Relaxed structures: MnO2

In MnO2, one Mn atom in 8 was replaced by Al, Cr or Fe. All runs used one cell of 24 atoms, in which the atoms and the lattice relaxed.

MnO2 (P42/mnm), spin-polarized, relaxed in r2SCAN:
{"group": "P4_2/mnm", "cell": {"a": 4.384, "c": 2.861}, "sites": [["Mn", "2a", 0, 0, 0], ["O", "4f", 0.1953, 0.8047, 0.5]]}

Al substituting for Mn in MnO2 (P42/mnm), 1 in 8, spin-polarized, relaxed in r2SCAN:
{"group": "Immm", "cell": {"a": 6.172, "b": 6.209, "c": 11.414}, "sites": [["Al", "2a", 0, 0, 0], ["Mn", "2c", 0, 0, 0.5], ["Mn", "4i", 0, 0, 0.2478], ["Mn", "4j", 0, 0.5, 0.1228], ["Mn", "4j", 0, 0.5, 0.3737], ["O", "4g", 0, 0.3054, 0], ["O", "4h", 0, 0.3046, 0.5], ["O", "8l", 0, 0.3043, 0.2492], ["O", "8m", 0.1956, 0, 0.3751], ["O", "8m", 0.196, 0, 0.1253]]}

Al substituting for Mn in MnO2 (P42/mnm), 1 in 8, spin-polarized, relaxed in PBEsol:
{"group": "Immm", "cell": {"a": 6.151, "b": 6.189, "c": 11.331}, "sites": [["Al", "2a", 0, 0, 0], ["Mn", "2c", 0, 0, 0.5], ["Mn", "4i", 0, 0, 0.2479], ["Mn", "4j", 0, 0.5, 0.1233], ["Mn", "4j", 0, 0.5, 0.3738], ["O", "4g", 0, 0.3055, 0], ["O", "4h", 0, 0.304, 0.5], ["O", "8l", 0, 0.3038, 0.2495], ["O", "8m", 0.1963, 0, 0.3752], ["O", "8m", 0.1971, 0, 0.1263]]}

Cr substituting for Mn in MnO2 (P42/mnm), 1 in 8, spin-polarized, relaxed in r2SCAN:
{"group": "Immm", "cell": {"a": 6.203, "b": 6.204, "c": 11.462}, "sites": [["Cr", "2a", 0, 0, 0], ["Mn", "2c", 0, 0, 0.5], ["Mn", "4i", 0, 0, 0.25], ["Mn", "4j", 0, 0.5, 0.1252], ["Mn", "4j", 0, 0.5, 0.3745], ["O", "4g", 0, 0.3043, 0], ["O", "4h", 0, 0.305, 0.5], ["O", "8l", 0, 0.3046, 0.2497], ["O", "8m", 0.1958, 0, 0.3756], ["O", "8m", 0.1962, 0, 0.1265]]}

Cr substituting for Mn in MnO2 (P42/mnm), 1 in 8, spin-polarized, relaxed in PBEsol:
{"group": "Immm", "cell": {"a": 6.187, "b": 6.19, "c": 11.325}, "sites": [["Cr", "2a", 0, 0, 0], ["Mn", "2c", 0, 0, 0.5], ["Mn", "4i", 0, 0, 0.2507], ["Mn", "4j", 0, 0.5, 0.125], ["Mn", "4j", 0, 0.5, 0.3743], ["O", "4e", 0.197, 0.5, 0.5], ["O", "4f", 0.1965, 0.5, 0], ["O", "8l", 0, 0.1957, 0.1253], ["O", "8l", 0, 0.197, 0.3754], ["O", "8m", 0.1967, 0.5, 0.2498]]}

Fe substituting for Mn in MnO2 (P42/mnm), 1 in 8, spin-polarized, relaxed in r2SCAN:
{"group": "Immm", "cell": {"a": 6.181, "b": 6.19, "c": 11.43}, "sites": [["Fe", "2a", 0, 0, 0], ["Mn", "2c", 0, 0, 0.5], ["Mn", "4i", 0, 0, 0.2489], ["Mn", "4j", 0, 0.5, 0.1244], ["Mn", "4j", 0, 0.5, 0.3746], ["O", "4e", 0.1984, 0.5, 0.5], ["O", "4f", 0.1955, 0.5, 0], ["O", "8l", 0, 0.1946, 0.1244], ["O", "8l", 0, 0.1955, 0.3749], ["O", "8m", 0.1952, 0.5, 0.2502]]}

Fe substituting for Mn in MnO2 (P42/mnm), 1 in 8, spin-polarized, relaxed in PBEsol:
{"group": "Immm", "cell": {"a": 6.167, "b": 6.173, "c": 11.291}, "sites": [["Fe", "2a", 0, 0, 0], ["Mn", "2c", 0, 0, 0.5], ["Mn", "4i", 0, 0, 0.2486], ["Mn", "4j", 0, 0.5, 0.1246], ["Mn", "4j", 0, 0.5, 0.3751], ["O", "4e", 0.1989, 0.5, 0.5], ["O", "4f", 0.1969, 0.5, 0], ["O", "8l", 0, 0.1967, 0.3749], ["O", "8l", 0, 0.1967, 0.1245], ["O", "8m", 0.1968, 0.5, 0.2502]]}
